Computed properties of PbMg5SeTe5 (P3m1)

This crystal was built from PbCd5SeTe5 (P3m1; itself made from CdTe by substitution) by replacing Cd by Mg.

Structure relaxed by PBE in the program VASP. Relaxed separately: the machine-learned potential MACE-MPA-0.

Computing times, on virtual CPUs of a shared server
Method | k-points | One run
PBE (VASP) | 7×7×1 | 2.6 min on 1 CPU
MACE-MPA-0 | n/a | under 1 s on 1 CPU
One run is the wall time to compute the 12-atom cell from scratch, at fixed geometry with those k-points, plus any analysis of its bands, orbitals and charges, which differs between methods.

A machine-learned potential finds that this structure, once disturbed, distorts and gains at least 26 meV per atom. Spin-orbit coupling is left out of the properties listed below, though the crystal holds Pb and Te.

The crystal is trigonal, P3m1 (No. 156), with a = 4.571 Å, c = 23.233 Å. Its sites are Se 1b (1/3, 2/3, 0.1141); Mg 1b (1/3, 2/3, 0.0021), 1c (2/3, 1/3, 0.1380), 1c (2/3, 1/3, 0.5153), 1b (1/3, 2/3, 0.6770), 1c (2/3, 1/3, 0.8392); Te 1c (2/3, 1/3, 0.2611), 1b (1/3, 2/3, 0.4740), 1c (2/3, 1/3, 0.6377), 1b (1/3, 2/3, 0.7997), 1c (2/3, 1/3, 0.9619); Pb 1b (1/3, 2/3, 0.3300).

Band gap (eV): PBE gives 1.51
Formation energy (eV/atom): PBE gives −0.808, MACE-MPA-0 gives −0.831
Volume per atom (Å³): PBE gives 35.03, MACE-MPA-0 gives 35.34
Harmonic-mean electron mass (m_e): PBE gives 0.824

In PBE the gap is indirect; the valence edge is mainly Te p.

At 0 K, MACE-MPA-0 finds a vibration that is very soft or unstable.